Relaxed structures: GaAlAs2

In GaAlAs2, one As atom in 16 was replaced by Si or Ge. All runs used one cell of 32 atoms, in which the atoms and the lattice relaxed.

Ge substituting for As in GaAlAs2 (P-4m2), 1 in 16, relaxed in PBE (GPAW):
{"group": "Fmm2", "cell": {"a": 16.287, "b": 16.289, "c": 11.506}, "sites": [["Al", "8d", 0.1247, 0, 0.6246], ["Al", "8d", 0.1253, 0, 0.1252], ["Al", "16e", 0.1247, 0.2498, 0.1256], ["As", "4a", 0, 0, 0.7491], ["As", "8b", 0.25, 0.25, 0.2487], ["As", "8c", 0, 0.2499, 0.7502], ["As", "8d", 0.2493, 0, 0.7492], ["As", "16e", 0.1247, 0.1254, 0.5015], ["As", "16e", 0.1255, 0.1251, 0.0008], ["Ga", "8c", 0, 0.1222, 0.3725], ["Ga", "8c", 0, 0.1247, 0.8755], ["Ga", "16e", 0.2494, 0.1252, 0.375], ["Ge", "4a", 0, 0, 0.2471]]}
